Computed properties of SrLaAgTe3 (P21/m)

SrLaAgTe3 was modelled from CaLaAgTe3 (P21/m) by replacing Ca by Sr.

r2SCAN: meta-GGA DFT (VASP), gave the structure
HSE06: hybrid DFT (VASP), at the r2SCAN geometry
PBEsol: plane-wave DFT (VASP), relaxed for itself
PET-OMat-S+D3(BJ): machine-learned potential, relaxed for itself

Computing times, on virtual CPUs of a shared Intel Xeon server
Method | k-points | One run
r2SCAN (VASP) | 3×6×3 | 6.3 min on 8 CPUs
PBEsol (VASP) | 3×6×3 | 4.9 min on 2 CPUs
r2SCANh (VASP) | 2×3×2 | 4 min on 12 CPUs
HSE06 (VASP) | 2×3×2 | 3.7 min on 12 CPUs
PET-OMat-S+D3(BJ) | n/a | under 1 s on 1 CPU
One run is the wall time to compute the 12-atom cell from scratch, at fixed geometry with those k-points, plus any analysis of its bands, orbitals and charges, which differs between methods.

Spin-orbit coupling is left out of the properties listed below, though the crystal holds Te.

Property | r2SCAN | HSE06 | PBEsol | PET-OMat-S+D3(BJ)
Band gap (eV) | 1.18 | 1.49 | 0.69 | n/a
Formation energy (eV/atom) | −1.484 | n/a | −1.246 | −1.257
Volume per atom (Å³) | 34.00 | n/a | 32.30 | 32.25
Bulk modulus (GPa) | 36 | n/a | 38 | 37
Harmonic-mean electron mass (m_e) | 0.439 | n/a | n/a | n/a
Harmonic-mean hole mass (m_e) | 0.49 | n/a | n/a | n/a
Shear modulus (GPa) | 18 | n/a | 19 | 19
Debye temperature from elasticity (K) | 181 | n/a | 184 | 183

In r2SCAN the gap is indirect; the valence edge is mainly Te p. mBJ in the program VASP has no result, as it failed a test of convergence.

At 0 K, PBEsol finds no imaginary vibration at the zone centre.

{"space_group": "P21/m (No. 11)", "abc_angstrom": [9.404, 4.426, 9.998], "angles": [90, 101.4, 90], "sites": [["Sr", "2e", 0.3356, 0.25, 0.3275], ["Ag", "2e", 0.0775, 0.75, 0.0775], ["Te", "2e", 0.0823, 0.75, 0.3653], ["Te", "2e", 0.4034, 0.25, 0.6634], ["Te", "2e", 0.2368, 0.25, 0.9915], ["La", "2e", 0.8236, 0.25, 0.264]]}

Sr has 6 Te at 3.29 to 3.33 Å.